Relaxed structures: Th5Bi3

The amount of Sn in Th5Bi3 was varied, by putting it in place of one Bi atom in cells of 32 and 16 atoms. In each cell the atoms and the lattice relaxed.

Th5Bi3 (P63/mcm), relaxed in r2SCAN:
{"group": "P6_3/mcm", "cell": {"a": 9.576, "c": 6.494}, "sites": [["Bi", "6g", 0, 0.3837, 0.75], ["Th", "4d", "1/3", "2/3", 0], ["Th", "6g", 0, 0.2596, 0.25]]}

Sn substituting for Bi in Th5Bi3 (P63/mcm), 8.33% Sn, relaxed in r2SCAN:
{"group": "Amm2", "cell": {"a": 13.059, "b": 16.414, "c": 9.635}, "sites": [["Bi", "2a", 0, 0, 0.6179], ["Bi", "4c", 0.25, 0, 0.3835], ["Bi", "4d", 0, 0.1923, 0.1935], ["Bi", "4e", 0.5, 0.1917, 0.1916], ["Bi", "8f", 0.2499, 0.1921, 0.8072], ["Sn", "2b", 0.5, 0, 0.6156], ["Th", "2a", 0, 0, 0.2668], ["Th", "2b", 0.5, 0, 0.2686], ["Th", "4c", 0.2541, 0, 0.7339], ["Th", "4d", 0, 0.1279, 0.8736], ["Th", "4e", 0.5, 0.1259, 0.869], ["Th", "8f", 0.1251, 0.1677, 0.5003], ["Th", "8f", 0.2491, 0.1278, 0.1273], ["Th", "8f", 0.3756, 0.1667, 0.5004]]}

Sn substituting for Bi in Th5Bi3 (P63/mcm), 8.33% Sn, relaxed in PBEsol:
{"group": "Amm2", "cell": {"a": 12.866, "b": 16.283, "c": 9.43}, "sites": [["Bi", "2a", 0, 0, 0.6127], ["Bi", "4c", 0.25, 0, 0.3878], ["Bi", "4d", 0, 0.1942, 0.1944], ["Bi", "4e", 0.5, 0.1937, 0.1932], ["Bi", "8f", 0.2501, 0.1941, 0.8059], ["Sn", "2b", 0.5, 0, 0.6121], ["Th", "2a", 0, 0, 0.255], ["Th", "2b", 0.5, 0, 0.2585], ["Th", "4c", 0.2531, 0, 0.7446], ["Th", "4d", 0, 0.1265, 0.8739], ["Th", "4e", 0.5, 0.1251, 0.8704], ["Th", "8f", 0.1251, 0.1668, 0.5001], ["Th", "8f", 0.2494, 0.1266, 0.1266], ["Th", "8f", 0.3756, 0.1656, 0.5006]]}

Sn substituting for Bi in Th5Bi3 (P63/mcm), 16.7% Sn, relaxed in r2SCAN:
16
Lattice="0 0 6.4893 9.5071 0.0775 0 -4.6865 8.2721 0" pbc="T T T"
Th 4.772 2.802 0.008
Th 0.04 5.534 0.008
Th 2.402 0.056 1.622
Th -1.152 2.108 1.622
Sn 1.849 3.203 1.622
Bi 6.617 5.171 1.622
Th 3.523 6.102 1.622
Bi 1.169 8.316 1.622
Th 4.772 2.802 3.237
Th 0.04 5.534 3.237
Bi 3.662 0.035 4.867
Th 1.282 2.221 4.867
Bi -1.801 3.188 4.867
Bi 2.968 5.141 4.867
Th 6.007 6.254 4.867
Th 2.413 8.329 4.867

Sn substituting for Bi in Th5Bi3 (P63/mcm), 16.7% Sn, relaxed in PBEsol:
16
Lattice="0 0 6.3979 9.3989 0.0222 0 -4.6803 8.1508 0" pbc="T T T"
Th 4.689 2.732 0.008
Th 0.022 5.427 0.008
Th 2.353 0.038 1.599
Bi 5.753 0.015 1.599
Th -1.144 2.057 1.599
Sn 1.83 3.169 1.599
Bi -2.864 4.99 1.599
Th 3.502 6.066 1.599
Th 4.689 2.732 3.191
Th 0.022 5.427 3.191
Th 7.042 0.016 4.798
Th 1.204 2.085 4.798
Bi 7.577 3.192 4.798
Bi 2.886 4.999 4.798
Th -3.507 6.106 4.798
Bi -1.024 8.158 4.798
